Relaxed structures: W4PI

In W4PI, every I atom was replaced by Cl or Br. Each began in the structure of W4PI, and the atoms and the lattice relaxed within its symmetry.

W4PI (P4mm), unstable to distortion according to a learned potential, relaxed in rev-vdW-DF2 (Quantum ESPRESSO):
{"group": "P4mm", "cell": {"a": 3.217, "c": 10.553}, "sites": [["I", "1a", 0, 0, 0.6099], ["P", "1b", 0.5, 0.5, 0.3401], ["W", "1a", 0, 0, 0.2345], ["W", "1a", 0, 0, 0.9391], ["W", "1b", 0.5, 0.5, 0.0823], ["W", "1b", 0.5, 0.5, 0.7941]]}

W4PCl (P4mm), unstable to distortion according to a learned potential, relaxed in rev-vdW-DF2 (Quantum ESPRESSO):
{"group": "P4mm", "cell": {"a": 3.148, "c": 10.39}, "sites": [["Cl", "1a", 0, 0, 0.6121], ["P", "1b", 0.5, 0.5, 0.3492], ["W", "1a", 0, 0, 0.2382], ["W", "1a", 0, 0, 0.934], ["W", "1b", 0.5, 0.5, 0.0824], ["W", "1b", 0.5, 0.5, 0.7841]]}

W4PBr (P4mm), held on the lattice of W4PI, relaxed in rev-vdW-DF2 (Quantum ESPRESSO):
{"group": "P4mm", "cell": {"a": 3.217, "c": 10.552}, "sites": [["Br", "1a", 0, 0, 0.6151], ["P", "1b", 0.5, 0.5, 0.3391], ["W", "1a", 0, 0, 0.2328], ["W", "1a", 0, 0, 0.9365], ["W", "1b", 0.5, 0.5, 0.0814], ["W", "1b", 0.5, 0.5, 0.7952]]}
